Relaxed structures: Cu2CdSnO4

In Cu2CdSnO4, every Cd atom was replaced by Zn or Ge. Each began in the structure of Cu2CdSnO4, and the atoms and the lattice relaxed within its symmetry.

Cu2CdSnO4 (P4mm), spin-polarized, unstable to distortion according to a learned potential, relaxed in rev-vdW-DF2 (VASP):
{"group": "P4mm", "cell": {"a": 3.838, "c": 7.638}, "sites": [["Cd", "1a", 0, 0, 0.1012], ["Cu", "1a", 0, 0, 0.6037], ["Cu", "1b", 0.5, 0.5, 0.9077], ["O", "2c", 0, 0.5, 0.5432], ["O", "2c", 0, 0.5, 0.9515], ["Sn", "1b", 0.5, 0.5, 0.3979]]}

Cu2ZnSnO4 (P4mm), unstable to distortion according to a learned potential, relaxed in rev-vdW-DF2 (VASP):
{"group": "P4mm", "cell": {"a": 3.867, "c": 7.752}, "sites": [["Cu", "1a", 0, 0, 0.5955], ["Cu", "1b", 0.5, 0.5, 0.9327], ["O", "2c", 0, 0.5, 0.5489], ["O", "2c", 0, 0.5, 0.9733], ["Sn", "1b", 0.5, 0.5, 0.4004], ["Zn", "1a", 0, 0, 0.0271]]}

Cu2GeSnO4 (P4mm), held on the lattice of Cu2CdSnO4, relaxed in rev-vdW-DF2 (VASP):
{"group": "P4mm", "cell": {"a": 3.838, "c": 7.637}, "sites": [["Cu", "1a", 0, 0, 0.5958], ["Cu", "1b", 0.5, 0.5, 0.9134], ["Ge", "1a", 0, 0, 0.0846], ["O", "2c", 0, 0.5, 0.5465], ["O", "2c", 0, 0.5, 0.9598], ["Sn", "1b", 0.5, 0.5, 0.3935]]}
